Crystal record: RbNaH2I4 (I222)

RbNaH2I4 was modelled from RbAgH2Br4 (I222) by replacing Br by I, then replacing Ag by Na.

Method
The geometry is from r2SCAN (our DFT code, 500 eV cutoff) under symmetry constraints. Values from the hybrid HSE06 (our DFT code) and PBEsol (our DFT code) follow a separate relaxation.

Computing times, on virtual CPUs of a shared AMD EPYC server
Method | k-points | One run
r2SCAN (our DFT code) | 4×4×4 | 48 s on 1 CPU
PBEsol (our DFT code) | 4×4×4 | 27 s on 1 CPU
HISS (our DFT code) | 3×3×3 | 94 s on 1 CPU
HSE06 (our DFT code) | 3×3×3 | 1.7 min on 1 CPU
One run is the wall time to compute the 8-atom cell from scratch, at fixed geometry with those k-points, plus any analysis of its bands, orbitals and charges, which differs between methods. Semilocal runs correct the energies, forces and stresses of HISS (our DFT code) and HSE06 (our DFT code) for a coarse k-mesh, and a single run's time leaves them out.

Spin-orbit coupling is left out of the properties listed below, though the crystal holds I. The formation energy's elemental references include the I2 molecule. The HSE06 k-mesh is coarse, which can put its gap about 0.05 eV off.

Structure
The crystal is orthorhombic (I222). Its primitive cell in POSCAR format:
RbNaH2I4
1.0
-3.6592 4.302 4.6003
3.6592 -4.302 4.6003
3.6592 4.302 -4.6003
H I Rb Na
2 4 1 1
Direct
0.6924 0.1924 0.5
0.3076 0.8076 0.5
0.1531 0.9967 0.5502
0.4465 0.6029 0.4498
0.8469 0.3971 0.8437
0.5535 0.0033 0.1563
0 0 0
0.5 0.5 0

Properties
Property | Method and value
Band gap (eV) | r2SCAN gives 4.27, HSE06 gives 4.58, PBEsol gives 3.61
Formation energy (eV/atom) | r2SCAN gives −0.901, HSE06 gives −0.808, PBEsol gives −0.848
Volume per atom (Å³) | r2SCAN gives 36.21, HSE06 gives 37.62, PBEsol gives 34.43
Mean static permittivity | r2SCAN gives 8.8, PBEsol gives 8.0
Bulk modulus (GPa) | HSE06 gives 7, PBEsol gives 9

In r2SCAN the gap is direct; the valence edge is mainly I p; the conduction edge is mainly Na s, Rb s and I s. LDA in the program VASP disagrees on the volume per atom, giving 31.63 Å³.

Stability
At 0 K, r2SCAN finds no imaginary vibration at the zone centre, though the hybrid HISS in our DFT code finds it unstable, with imaginary vibration at the zone centre (down to 139i cm⁻¹).